Relaxed structures: Ti2BN

Films of Ti2BN with (001) faces were cut to different thicknesses. Each has the bulk's composition, and bare surfaces. Indices refer to the conventional cell of the ordered crystal (Cmcm). The in-plane lattice was held at the bulk's, and all atoms relaxed.

The (001) surface of Ti2BN (Cmcm), 4.5 Å film, relaxed in r2SCAN:
12
Lattice="8.6989 -0.0111 0 -0.5611 3.0848 0 0 0 15.9899" pbc="T T F"
Ti 6.917 2.852 6.407
N 4.969 2.497 6.542
B 0.086 1.609 6.576
Ti 3.074 2.153 6.7
Ti 1.141 0.208 7.995
N 3.221 0.586 7.995
Ti 5.33 0.969 7.995
B 7.786 1.416 7.995
Ti 3.074 2.153 9.29
B 0.086 1.609 9.414
N 4.969 2.497 9.448
Ti 6.917 2.852 9.583

The (001) surface of Ti2BN (Cmcm), 4.5 Å film, relaxed in PBEsol:
12
Lattice="8.6763 0.0002 0 -0.5557 3.055 0 0 0 15.9899" pbc="T T F"
Ti 6.893 2.832 6.416
N 4.958 2.48 6.545
B 0.094 1.595 6.58
Ti 3.064 2.135 6.699
Ti 1.151 0.209 7.995
N 3.22 0.586 7.995
Ti 5.31 0.966 7.995
B 7.774 1.414 7.995
Ti 3.064 2.135 9.291
B 0.094 1.595 9.409
N 4.958 2.48 9.445
Ti 6.893 2.832 9.574

The (001) surface of Ti2BN (Cmcm), 6.0 Å film, relaxed in r2SCAN:
16
Lattice="8.6989 -0.0111 0 -0.5611 3.0848 0 0 0 17.4848" pbc="T T F"
Ti 6.925 2.853 6.428
B 0.054 1.603 6.52
N 4.977 2.499 6.61
Ti 3.088 2.155 6.655
Ti 1.178 0.214 7.869
N 3.209 0.584 7.901
Ti 5.281 0.961 8.016
B 7.864 1.431 8.015
B 0.273 1.643 9.47
Ti 2.857 2.113 9.469
N 4.928 2.49 9.584
Ti 6.959 2.859 9.615
Ti 5.05 0.919 10.83
N 3.161 0.575 10.875
B 8.083 1.47 10.964
Ti 1.213 0.221 11.057

The (001) surface of Ti2BN (Cmcm), 6.0 Å film, relaxed in PBEsol:
16
Lattice="8.6763 0.0002 0 -0.5557 3.055 0 0 0 17.4848" pbc="T T F"
Ti 6.9 2.833 6.44
B 0.068 1.59 6.53
N 4.965 2.481 6.613
Ti 3.075 2.137 6.672
Ti 1.183 0.215 7.885
N 3.2 0.582 7.914
Ti 5.257 0.956 8.016
B 7.854 1.429 8.013
B 0.267 1.627 9.472
Ti 2.863 2.099 9.469
N 4.921 2.473 9.57
Ti 6.938 2.84 9.599
Ti 5.046 0.918 10.813
N 3.155 0.574 10.872
Ti 1.221 0.222 11.045
B 8.052 1.465 10.955

The (001) surface of Ti2BN (Cmcm), 7.5 Å film, relaxed in r2SCAN:
20
Lattice="8.6989 -0.0111 0 -0.5611 3.0848 0 0 0 18.9797" pbc="T T F"
Ti 6.937 2.855 6.403
B 0.103 1.612 6.52
N 4.954 2.495 6.563
Ti 3.039 2.146 6.703
Ti 1.171 0.213 7.917
Ti 5.291 0.962 7.919
N 3.208 0.583 7.961
B 7.861 1.43 7.973
B 0.143 1.619 9.49
Ti 2.988 2.137 9.49
N 4.956 2.495 9.49
Ti 6.905 2.849 9.49
N 3.208 0.583 11.018
B 7.861 1.43 11.006
Ti 1.171 0.213 11.063
Ti 5.291 0.962 11.061
Ti 3.039 2.146 12.277
N 4.954 2.495 12.416
B 0.103 1.612 12.459
Ti 6.937 2.855 12.576

The (001) surface of Ti2BN (Cmcm), 7.5 Å film, relaxed in PBEsol:
20
Lattice="8.6763 0.0002 0 -0.5557 3.055 0 0 0 18.9797" pbc="T T F"
Ti 6.907 2.834 6.423
B 0.114 1.599 6.534
N 4.945 2.478 6.573
Ti 3.03 2.129 6.718
Ti 1.179 0.214 7.938
Ti 5.266 0.958 7.935
N 3.2 0.582 7.978
B 7.852 1.428 7.976
B 0.138 1.603 9.49
Ti 2.99 2.122 9.49
N 4.95 2.478 9.49
Ti 6.889 2.831 9.49
Ti 1.179 0.214 11.042
N 3.2 0.582 11.002
Ti 5.266 0.958 11.045
B 7.852 1.428 11.003
Ti 3.03 2.129 12.262
B 0.114 1.599 12.446
N 4.945 2.478 12.406
Ti 6.907 2.834 12.557

The (001) surface of Ti2BN (Cmcm), 9.0 Å film, relaxed in r2SCAN:
24
Lattice="8.6989 -0.0111 0 -0.5611 3.0848 0 0 0 20.4746" pbc="T T F"
Ti 6.916 2.851 6.409
B 0.071 1.606 6.511
N 4.959 2.495 6.577
Ti 3.05 2.148 6.672
Ti 1.155 0.21 7.887
N 3.201 0.582 7.934
Ti 5.274 0.959 7.965
B 7.831 1.424 7.978
Ti 2.967 2.133 9.42
B 0.156 1.622 9.466
N 4.954 2.495 9.519
Ti 6.915 2.851 9.519
Ti 1.222 0.222 10.955
N 3.183 0.579 10.956
B 7.981 1.452 11.008
Ti 5.171 0.941 11.054
B 0.307 1.649 12.497
Ti 2.864 2.114 12.51
N 4.937 2.491 12.54
Ti 6.983 2.864 12.588
Ti 5.088 0.925 13.802
N 3.179 0.578 13.898
B 8.066 1.467 13.964
Ti 1.222 0.222 14.066

The (001) surface of Ti2BN (Cmcm), 9.0 Å film, relaxed in PBEsol:
24
Lattice="8.6763 0.0002 0 -0.5557 3.055 0 0 0 20.4746" pbc="T T F"
Ti 6.886 2.831 6.429
B 0.08 1.593 6.53
N 4.946 2.478 6.595
Ti 3.036 2.13 6.693
Ti 1.16 0.211 7.909
N 3.194 0.581 7.955
Ti 5.25 0.955 7.987
B 7.82 1.422 7.985
Ti 2.964 2.117 9.436
B 0.152 1.606 9.47
N 4.944 2.477 9.522
Ti 6.898 2.833 9.524
Ti 1.223 0.222 10.95
N 3.176 0.578 10.953
Ti 5.156 0.938 11.039
B 7.969 1.45 11.005
B 0.301 1.633 12.489
Ti 2.871 2.1 12.488
N 4.927 2.474 12.519
Ti 6.96 2.844 12.565
Ti 5.085 0.925 13.781
N 3.174 0.577 13.879
B 8.041 1.463 13.945
Ti 1.235 0.225 14.046
